Relaxed structures: NbN

In NbN, every Nb atom was replaced by Zr or Hf. Each began in the structure of NbN, and the atoms and the lattice relaxed within its symmetry.

NbN (P63/mmc), relaxed in LDA (GPAW):
{"group": "P6_3/mmc", "cell": {"a": 2.934, "c": 5.45}, "sites": [["N", "2a", 0, 0, 0], ["Nb", "2c", "1/3", "2/3", 0.25]]}

NbN (P63/mmc), relaxed in SCAN (VASP):
{"group": "P6_3/mmc", "cell": {"a": 2.987, "c": 5.623}, "sites": [["N", "2a", 0, 0, 0], ["Nb", "2c", "1/3", "2/3", 0.25]]}

ZrN (P63/mmc), relaxed in r2SCAN (VASP):
{"group": "P6_3/mmc", "cell": {"a": 3.186, "c": 5.492}, "sites": [["N", "2a", 0, 0, 0], ["Zr", "2c", "1/3", "2/3", 0.25]]}

ZrN (P63/mmc), relaxed in r2SCAN-L (VASP):
{"group": "P6_3/mmc", "cell": {"a": 3.189, "c": 5.499}, "sites": [["N", "2a", 0, 0, 0], ["Zr", "2c", "1/3", "2/3", 0.25]]}

ZrN (P63/mmc), relaxed in SCAN (VASP):
{"group": "P6_3/mmc", "cell": {"a": 3.183, "c": 5.484}, "sites": [["N", "2a", 0, 0, 0], ["Zr", "2c", "1/3", "2/3", 0.25]]}

ZrN (P63/mmc), relaxed in WC (SIESTA):
{"group": "P6_3/mmc", "cell": {"a": 3.172, "c": 5.473}, "sites": [["N", "2a", 0, 0, 0], ["Zr", "2c", "1/3", "2/3", 0.25]]}

HfN (P63/mmc), relaxed in r2SCAN-L (VASP):
{"group": "P6_3/mmc", "cell": {"a": 3.14, "c": 5.431}, "sites": [["Hf", "2c", "1/3", "2/3", 0.25], ["N", "2a", 0, 0, 0]]}

HfN (P63/mmc), relaxed in SCAN (VASP):
{"group": "P6_3/mmc", "cell": {"a": 3.119, "c": 5.398}, "sites": [["Hf", "2c", "1/3", "2/3", 0.25], ["N", "2a", 0, 0, 0]]}

HfN (P63/mmc), held on the lattice of NbN, relaxed in r2SCAN (VASP):
{"group": "P6_3/mmc", "cell": {"a": 2.969, "c": 5.581}, "sites": [["Hf", "2c", "1/3", "2/3", 0.25], ["N", "2a", 0, 0, 0]]}

HfN (P63/mmc), held on the lattice of NbN, relaxed in LDA (GPAW):
{"group": "P6_3/mmc", "cell": {"a": 2.934, "c": 5.45}, "sites": [["Hf", "2c", "1/3", "2/3", 0.25], ["N", "2a", 0, 0, 0]]}

HfN (P63/mmc), held on the lattice of NbN, relaxed in r2SCAN-L (VASP):
{"group": "P6_3/mmc", "cell": {"a": 2.975, "c": 5.596}, "sites": [["Hf", "2c", "1/3", "2/3", 0.25], ["N", "2a", 0, 0, 0]]}

HfN (P63/mmc), held on the lattice of NbN, relaxed in SCAN (VASP):
{"group": "P6_3/mmc", "cell": {"a": 2.987, "c": 5.623}, "sites": [["Hf", "2c", "1/3", "2/3", 0.25], ["N", "2a", 0, 0, 0]]}

HfN (P63/mmc), held on the lattice of NbN, relaxed in WC (SIESTA):
{"group": "P6_3/mmc", "cell": {"a": 2.969, "c": 5.539}, "sites": [["Hf", "2c", "1/3", "2/3", 0.25], ["N", "2a", 0, 0, 0]]}
